Relaxed structures: Al4P2AsSb

One point defect at a time was put into Al4P2AsSb: P vacancy; Sb-on-P antisite; As-on-Sb antisite. The perfect cell has 48 atoms. Its lattice was held, and the atoms relaxed.

A neutral P vacancy in Al4P2AsSb (Amm2), 48-atom cell, spin-polarized, relaxed in r2SCAN:
47
Lattice="8.0572 -4.0328 5.7043 -8.0572 4.0328 5.7043 -8.0572 -8.0656 0" pbc="T T T"
As -4.019 -3.993 1.388
Sb -8.026 -7.903 1.602
Al -8.063 -2.08 2.942
Al -4.047 -2.072 2.919
Al -0.037 -2.075 2.933
Al 4.066 -2.078 2.943
Al -12.099 -5.96 3.007
Al -8.026 -5.726 3.181
Al -4.09 -5.715 3.171
P -1.971 -10.075 4.25
P -1.94 -6.052 4.238
P 2.029 -6.098 4.236
P -6.046 -2.054 4.235
P 2.013 -2.115 4.243
P -10.093 -2.006 4.266
P -2.035 -2.018 4.264
P -6.055 2.04 4.337
P -10.138 -5.994 4.363
Al -6.03 -4.408 4.926
Al 2.007 -4.124 5.533
Al -2.016 -4.047 5.53
Al -1.984 -8.055 5.607
Al -14.097 -4.002 5.629
Al -10.13 -3.966 5.649
Al 6.105 -3.99 5.58
Al -10.069 0.006 5.642
Al -2.047 -0.006 5.637
Al 2.013 -8.069 5.663
Al -6.045 -0.044 5.654
Al -6.041 -8.629 6.008
Sb -7.889 -4.075 6.941
Sb -4.179 -4.081 6.959
As -3.983 -8.06 7.139
As -0.015 -8.029 7.105
Sb 4.035 -3.988 7.128
As -8.057 0.011 7.11
As -4.031 0.005 7.125
As -0.038 0.001 7.146
Sb -0.011 -3.997 7.151
Sb -12.136 -3.864 7.333
Al -8.011 -6.064 8.622
Al -4.049 -6.069 8.639
Al -8.003 -1.993 8.563
Al -4.035 -1.989 8.589
Al -0.009 -1.929 8.716
P -6.038 -6.055 9.994
P -2.028 -1.997 9.992

A neutral P vacancy in Al4P2AsSb (Amm2), 48-atom cell, spin-polarized, relaxed in PBEsol:
47
Lattice="8.0457 -4.0248 5.6908 -8.0457 4.0248 5.6908 -8.0457 -8.0497 0" pbc="T T T"
As -4.009 -3.99 1.377
Sb -8.011 -7.868 1.617
Al -8.047 -2.079 2.934
Al -4.043 -2.07 2.907
Al -0.042 -2.069 2.923
Al 4.063 -2.074 2.935
Al -12.082 -5.939 3.003
Al -7.997 -5.706 3.215
Al -4.097 -5.683 3.189
P -1.963 -10.058 4.234
P -1.942 -6.053 4.221
P 2.028 -6.089 4.23
P -6.036 -2.059 4.227
P 2.008 -2.115 4.219
P -10.076 -2.004 4.25
P -2.037 -2.019 4.25
P -6.046 2.03 4.331
P -10.124 -5.978 4.365
Al -6.02 -4.424 4.863
Al 1.999 -4.112 5.519
Al -2.028 -4.05 5.51
Al 2.01 -8.058 5.647
Al -1.977 -8.048 5.59
Al -14.072 -4.002 5.625
Al -10.113 -3.953 5.643
Al 6.104 -3.983 5.567
Al -6.037 -0.052 5.637
Al -10.052 0.002 5.617
Al -2.047 -0.011 5.618
Al -6.034 -8.622 5.992
Sb -7.851 -4.052 6.915
Sb -4.205 -4.076 6.932
As -3.97 -8.037 7.119
As -0.011 -8.025 7.093
Sb -0.021 -3.983 7.134
Sb 4.03 -3.972 7.11
As -8.047 0.011 7.089
As -4.028 0.003 7.106
As -0.044 0.011 7.127
Sb -12.116 -3.837 7.337
Al -7.987 -1.986 8.548
Al -4.047 -6.054 8.621
Al -7.993 -6.04 8.601
Al -4.032 -1.985 8.572
Al -0.007 -1.916 8.696
P -6.028 -6.05 9.975
P -2.028 -1.995 9.967

A neutral Sb-on-P antisite in Al4P2AsSb (Amm2), 48-atom cell, relaxed in r2SCAN:
48
Lattice="8.0572 -4.0328 5.7043 -8.0572 4.0328 5.7043 -8.0572 -8.0656 0" pbc="T T T"
As -4.006 -3.997 1.387
Sb -0.016 -0.031 1.4
Al -8.23 -5.966 2.835
Al -3.855 -5.955 2.836
Al -12.111 -5.987 2.981
Al 0.024 -5.958 2.973
Al -8.065 -2.09 2.95
Al -4.023 -2.088 2.953
Al -0.002 -2.101 2.96
Al 4.033 -2.098 2.957
P -2.013 -10.072 4.273
P -10.116 -6.088 4.28
Sb -6.043 -6.061 4.277
P 2.035 -6.085 4.274
P -1.968 -6.034 4.28
P 2.016 -2.075 4.281
P -10.072 -2.013 4.275
P -2.016 -2.008 4.279
P -6.044 -1.926 4.265
P -6.064 2.032 4.286
Al -10.059 -4.054 5.501
Al 2.016 -4.083 5.535
Al -14.1 -4.015 5.533
Al -2.017 -4.022 5.536
Al 6.033 -4.039 5.516
Al -2.027 -8.051 5.645
Al -6.045 -3.84 5.635
Al 2.016 -8.079 5.664
Al -10.057 0.009 5.657
Al -6.044 0.045 5.678
Al -2.016 -0.016 5.681
Al -6.043 -8.239 5.783
As -0.025 -8.033 7.09
Sb -12.063 -4.059 7.102
Sb 0 -4.029 7.134
Sb 4.03 -4.029 7.134
As -8.054 0 7.136
As -4.03 -0.001 7.137
As -4.002 -8.097 7.167
Sb -8.092 -4.013 7.165
Sb -4.003 -4.019 7.168
As -0.025 -0.028 7.17
Al -8.053 -6.13 8.657
Al -4.032 -6.136 8.658
Al -4.01 -1.932 8.672
Al -0.019 -1.949 8.681
P -6.043 -6.039 9.977
P -2.015 -2.027 9.986

A neutral Sb-on-P antisite in Al4P2AsSb (Amm2), 48-atom cell, relaxed in PBEsol:
48
Lattice="8.0457 -4.0248 5.6908 -8.0457 4.0248 5.6908 -8.0457 -8.0497 0" pbc="T T T"
As -4.001 -3.987 1.383
Sb -0.016 -0.034 1.395
Al -8.223 -5.955 2.827
Al -3.845 -5.943 2.828
Al -8.055 -2.086 2.945
Al -4.017 -2.084 2.948
Al -12.096 -5.976 2.978
Al 0.026 -5.946 2.969
Al -0.002 -2.097 2.957
Al 4.027 -2.095 2.953
P -2.009 -10.047 4.262
P -10.104 -6.083 4.27
Sb -6.034 -6.051 4.268
P 2.034 -6.08 4.263
P -1.963 -6.024 4.272
P 2.013 -2.071 4.271
P -10.059 -2.005 4.264
P -2.013 -2 4.268
P -6.036 -1.912 4.252
P -6.057 2.026 4.277
Al 2.014 -4.079 5.518
Al -14.079 -4.004 5.515
Al -10.044 -4.048 5.48
Al -2.016 -4.013 5.519
Al 6.025 -4.031 5.497
Al -2.025 -8.035 5.631
Al -6.038 -3.826 5.619
Al -10.043 0.008 5.644
Al 2.013 -8.065 5.651
Al -6.035 0.048 5.667
Al -2.011 -0.017 5.669
Al -6.035 -8.229 5.772
As -0.025 -8.016 7.072
Sb -12.044 -4.053 7.083
Sb -8.084 -4.004 7.149
Sb 0 -4.02 7.117
Sb 4.026 -4.021 7.116
As -8.043 0 7.12
As -4.023 -0.001 7.121
As -3.995 -8.082 7.152
Sb -3.997 -4.01 7.152
As -0.025 -0.028 7.154
Al -8.04 -6.118 8.638
Al -4.027 -6.124 8.639
Al -4.003 -1.927 8.655
Al -0.02 -1.945 8.664
P -6.034 -6.023 9.951
P -2.013 -2.028 9.963

A neutral As-on-Sb antisite in Al4P2AsSb (Amm2), 48-atom cell, relaxed in r2SCAN:
{"group": "C2", "cell": {"a": 18.02, "b": 11.409, "c": 11.401, "beta": 108.38}, "sites": [["Al", "4c", 0.0792, 0.9937, 0.9211], ["Al", "4c", 0.0802, 0.7594, 0.1604], ["Al", "4c", 0.0806, 0.2582, 0.6606], ["Al", "4c", 0.0821, 0.2515, 0.1641], ["Al", "4c", 0.0832, 0.4836, 0.4148], ["Al", "4c", 0.0833, 0.4968, 0.9166], ["Al", "4c", 0.0834, 0.997, 0.4164], ["Al", "4c", 0.0864, 0.7598, 0.6744], ["Al", "4c", 0.2455, 0.7605, 0.9934], ["Al", "4c", 0.2457, 0.2586, 0.4913], ["Al", "4c", 0.2495, 0.4828, 0.2482], ["Al", "4c", 0.2498, 0.9973, 0.2501], ["As", "2a", 0, 0.1254, 0], ["As", "2a", 0, 0.6253, 0], ["As", "2b", 0, 0.125, 0.5], ["As", "4c", 0.165, 0.1252, 0.3302], ["As", "4c", 0.1665, 0.6253, 0.8334], ["P", "4c", 0, 0.8778, 0.248], ["P", "4c", 0.0006, 0.3721, 0.7531], ["P", "4c", 0.1648, 0.3721, 0.0814], ["P", "4c", 0.1652, 0.8781, 0.083], ["P", "4c", 0.1664, 0.8746, 0.5831], ["P", "4c", 0.1669, 0.3749, 0.5835], ["Sb", "2b", 0, 0.6251, 0.5], ["Sb", "4c", 0.1669, 0.125, 0.8353], ["Sb", "4c", 0.1676, 0.6253, 0.3336]]}

A neutral As-on-Sb antisite in Al4P2AsSb (Amm2), 48-atom cell, relaxed in PBEsol:
{"group": "C2", "cell": {"a": 17.992, "b": 11.382, "c": 11.381, "beta": 108.41}, "sites": [["Al", "4c", 0.0792, 0.9935, 0.9211], ["Al", "4c", 0.0802, 0.7596, 0.1605], ["Al", "4c", 0.0807, 0.2585, 0.6606], ["Al", "4c", 0.082, 0.2517, 0.1641], ["Al", "4c", 0.0832, 0.4833, 0.4146], ["Al", "4c", 0.0833, 0.4967, 0.9166], ["Al", "4c", 0.0834, 0.9968, 0.4164], ["Al", "4c", 0.0864, 0.7601, 0.6744], ["Al", "4c", 0.2454, 0.7609, 0.9934], ["Al", "4c", 0.2457, 0.2589, 0.4913], ["Al", "4c", 0.2495, 0.4823, 0.2482], ["Al", "4c", 0.2498, 0.9972, 0.2502], ["As", "2a", 0, 0.1255, 0], ["As", "2a", 0, 0.6253, 0], ["As", "2b", 0, 0.1249, 0.5], ["As", "4c", 0.165, 0.1252, 0.3301], ["As", "4c", 0.1666, 0.6253, 0.8334], ["P", "4c", 0.0001, 0.8778, 0.2482], ["P", "4c", 0.0007, 0.372, 0.7534], ["P", "4c", 0.1646, 0.372, 0.0811], ["P", "4c", 0.1652, 0.8781, 0.0832], ["P", "4c", 0.1662, 0.8745, 0.5828], ["P", "4c", 0.1671, 0.3749, 0.5837], ["Sb", "2b", 0, 0.625, 0.5], ["Sb", "4c", 0.1671, 0.1249, 0.8353], ["Sb", "4c", 0.1678, 0.6253, 0.3336]]}
